Relaxed structures: Ta4GaTe4Se4

In Ta4GaTe4Se4, every Ga atom was replaced by Al, Fe or In. Each began in the structure of Ta4GaTe4Se4, and the atoms and the lattice relaxed within its symmetry.

Ta4GaTe4Se4 (F-43m), relaxed in PBE (VASP):
{"group": "F-43m", "cell": {"a": 11.017}, "sites": [["Ga", "4a", 0, 0, 0], ["Se", "16e", 0.1303, 0.1303, 0.3697], ["Ta", "16e", 0.0975, 0.0975, 0.5975], ["Te", "16e", 0.137, 0.137, 0.863]]}

Ta4AlTe4Se4 (F-43m), relaxed in PBE (VASP):
{"group": "F-43m", "cell": {"a": 11.02}, "sites": [["Al", "4a", 0, 0, 0], ["Se", "16e", 0.1302, 0.1302, 0.3698], ["Ta", "16e", 0.0974, 0.0974, 0.5974], ["Te", "16e", 0.1364, 0.1364, 0.8636]]}

Ta4AlTe4Se4 (F-43m), relaxed in PBEsol (our DFT code):
{"group": "F-43m", "cell": {"a": 10.85}, "sites": [["Al", "4a", 0, 0, 0], ["Se", "16e", 0.1314, 0.1314, 0.3686], ["Ta", "16e", 0.0978, 0.0978, 0.5978], ["Te", "16e", 0.1367, 0.1367, 0.8633]]}

Ta4FeTe4Se4 (F-43m), spin-polarized, not the ground state, relaxed in PBE (VASP):
{"group": "F-43m", "cell": {"a": 10.957}, "sites": [["Fe", "4a", 0, 0, 0], ["Se", "16e", 0.1307, 0.1307, 0.3693], ["Ta", "16e", 0.0986, 0.0986, 0.5986], ["Te", "16e", 0.1348, 0.1348, 0.8652]]}

Ta4FeTe4Se4 (F-43m), spin-polarized, not the ground state, relaxed in PBEsol (our DFT code):
{"group": "F-43m", "cell": {"a": 10.773}, "sites": [["Fe", "4a", 0, 0, 0], ["Se", "16e", 0.1322, 0.1322, 0.3678], ["Ta", "16e", 0.0987, 0.0987, 0.5987], ["Te", "16e", 0.1345, 0.1345, 0.8655]]}

Ta4InTe4Se4 (F-43m), relaxed in PBEsol (our DFT code):
{"group": "F-43m", "cell": {"a": 10.993}, "sites": [["In", "4a", 0, 0, 0], ["Se", "16e", 0.1296, 0.1296, 0.3704], ["Ta", "16e", 0.0973, 0.0973, 0.5973], ["Te", "16e", 0.1412, 0.1412, 0.8588]]}
